Relaxed structures: Ce3Ga

Hydrostatic pressure was applied to Ce3Ga. The atoms and the lattice relaxed at each pressure.

Ce3Ga (Pm-3m), at 0.5 GPa, relaxed in LDA (VASP):
{"group": "Pm-3m", "cell": {"a": 4.463}, "sites": [["Ce", "3c", 0, 0.5, 0.5], ["Ga", "1a", 0, 0, 0]]}

Ce3Ga (Pm-3m), at 1 GPa, relaxed in LDA (VASP):
{"group": "Pm-3m", "cell": {"a": 4.453}, "sites": [["Ce", "3c", 0, 0.5, 0.5], ["Ga", "1a", 0, 0, 0]]}

Ce3Ga (Pm-3m), at 1.5 GPa, relaxed in LDA (VASP):
{"group": "Pm-3m", "cell": {"a": 4.443}, "sites": [["Ce", "3c", 0, 0.5, 0.5], ["Ga", "1a", 0, 0, 0]]}

Ce3Ga (Pm-3m), at 2 GPa, relaxed in LDA (VASP):
{"group": "Pm-3m", "cell": {"a": 4.434}, "sites": [["Ce", "3c", 0, 0.5, 0.5], ["Ga", "1a", 0, 0, 0]]}
